Relaxed structures: TiTaAl2

In TiTaAl2, every Ti atom was replaced by Nb, Hf or W. Each began in the structure of TiTaAl2, and the atoms and the lattice relaxed within its symmetry.

TiTaAl2 (Cmmm), relaxed in r2SCAN (VASP):
{"group": "Cmmm", "cell": {"a": 5.625, "b": 8.209, "c": 2.82}, "sites": [["Al", "4e", 0.25, 0.25, 0], ["Ta", "2c", 0, 0.5, 0.5], ["Ti", "2d", 0, 0, 0.5]]}

TiTaAl2 (Cmmm), relaxed in LDA (Quantum ESPRESSO):
{"group": "Cmmm", "cell": {"a": 5.538, "b": 8.107, "c": 2.779}, "sites": [["Al", "4e", 0.25, 0.25, 0], ["Ta", "2c", 0, 0.5, 0.5], ["Ti", "2d", 0, 0, 0.5]]}

TiTaAl2 (Cmmm), relaxed in MS1 (VASP):
{"group": "Cmmm", "cell": {"a": 5.622, "b": 8.226, "c": 2.814}, "sites": [["Al", "4e", 0.25, 0.25, 0], ["Ta", "2c", 0, 0.5, 0.5], ["Ti", "2d", 0, 0, 0.5]]}

NbTaAl2 (Cmmm), relaxed in PBEsol (VASP):
{"group": "Cmmm", "cell": {"a": 5.61, "b": 8.34, "c": 2.801}, "sites": [["Al", "4e", 0.25, 0.25, 0], ["Nb", "2d", 0, 0, 0.5], ["Ta", "2c", 0, 0.5, 0.5]]}

NbTaAl2 (Cmmm), relaxed in LDA (Quantum ESPRESSO):
{"group": "Cmmm", "cell": {"a": 5.562, "b": 8.276, "c": 2.778}, "sites": [["Al", "4e", 0.25, 0.25, 0], ["Nb", "2d", 0, 0, 0.5], ["Ta", "2c", 0, 0.5, 0.5]]}

NbTaAl2 (Cmmm), relaxed in MS1 (VASP):
{"group": "Cmmm", "cell": {"a": 5.628, "b": 8.369, "c": 2.81}, "sites": [["Al", "4e", 0.25, 0.25, 0], ["Nb", "2d", 0, 0, 0.5], ["Ta", "2c", 0, 0.5, 0.5]]}

HfTaAl2 (Cmmm), relaxed in PBEsol (VASP):
{"group": "Cmmm", "cell": {"a": 5.775, "b": 8.275, "c": 2.885}, "sites": [["Al", "4e", 0.25, 0.25, 0], ["Hf", "2d", 0, 0, 0.5], ["Ta", "2c", 0, 0.5, 0.5]]}

HfTaAl2 (Cmmm), relaxed in LDA (Quantum ESPRESSO):
{"group": "Cmmm", "cell": {"a": 5.73, "b": 8.192, "c": 2.861}, "sites": [["Al", "4e", 0.25, 0.25, 0], ["Hf", "2d", 0, 0, 0.5], ["Ta", "2c", 0, 0.5, 0.5]]}

HfTaAl2 (Cmmm), relaxed in MS1 (VASP):
{"group": "Cmmm", "cell": {"a": 5.782, "b": 8.308, "c": 2.89}, "sites": [["Al", "4e", 0.25, 0.25, 0], ["Hf", "2d", 0, 0, 0.5], ["Ta", "2c", 0, 0.5, 0.5]]}

WTaAl2 (Cmmm), unstable to distortion according to a learned potential, relaxed in PBEsol (VASP):
{"group": "Cmmm", "cell": {"a": 5.503, "b": 8.301, "c": 2.756}, "sites": [["Al", "4e", 0.25, 0.25, 0], ["Ta", "2c", 0, 0.5, 0.5], ["W", "2d", 0, 0, 0.5]]}

WTaAl2 (Cmmm), unstable to distortion according to a learned potential, relaxed in LDA (Quantum ESPRESSO):
{"group": "Cmmm", "cell": {"a": 5.455, "b": 8.242, "c": 2.732}, "sites": [["Al", "4e", 0.25, 0.25, 0], ["Ta", "2c", 0, 0.5, 0.5], ["W", "2d", 0, 0, 0.5]]}

WTaAl2 (Cmmm), unstable to distortion according to a learned potential, relaxed in MS1 (VASP):
{"group": "Cmmm", "cell": {"a": 5.501, "b": 8.323, "c": 2.757}, "sites": [["Al", "4e", 0.25, 0.25, 0], ["Ta", "2c", 0, 0.5, 0.5], ["W", "2d", 0, 0, 0.5]]}

WTaAl2 (Cmmm), held on the lattice of TiTaAl2, relaxed in r2SCAN (VASP):
{"group": "Cmmm", "cell": {"a": 5.624, "b": 8.209, "c": 2.82}, "sites": [["Al", "4e", 0.25, 0.25, 0], ["Ta", "2c", 0, 0.5, 0.5], ["W", "2d", 0, 0, 0.5]]}

WTaAl2 (Cmmm), held on the lattice of TiTaAl2, relaxed in PBEsol (VASP):
{"group": "Cmmm", "cell": {"a": 5.593, "b": 8.177, "c": 2.806}, "sites": [["Al", "4e", 0.25, 0.25, 0], ["Ta", "2c", 0, 0.5, 0.5], ["W", "2d", 0, 0, 0.5]]}

WTaAl2 (Cmmm), held on the lattice of TiTaAl2, relaxed in LDA (Quantum ESPRESSO):
{"group": "Cmmm", "cell": {"a": 5.538, "b": 8.107, "c": 2.78}, "sites": [["Al", "4e", 0.25, 0.25, 0], ["Ta", "2c", 0, 0.5, 0.5], ["W", "2d", 0, 0, 0.5]]}

WTaAl2 (Cmmm), held on the lattice of TiTaAl2, relaxed in MS1 (VASP):
{"group": "Cmmm", "cell": {"a": 5.622, "b": 8.226, "c": 2.814}, "sites": [["Al", "4e", 0.25, 0.25, 0], ["Ta", "2c", 0, 0.5, 0.5], ["W", "2d", 0, 0, 0.5]]}
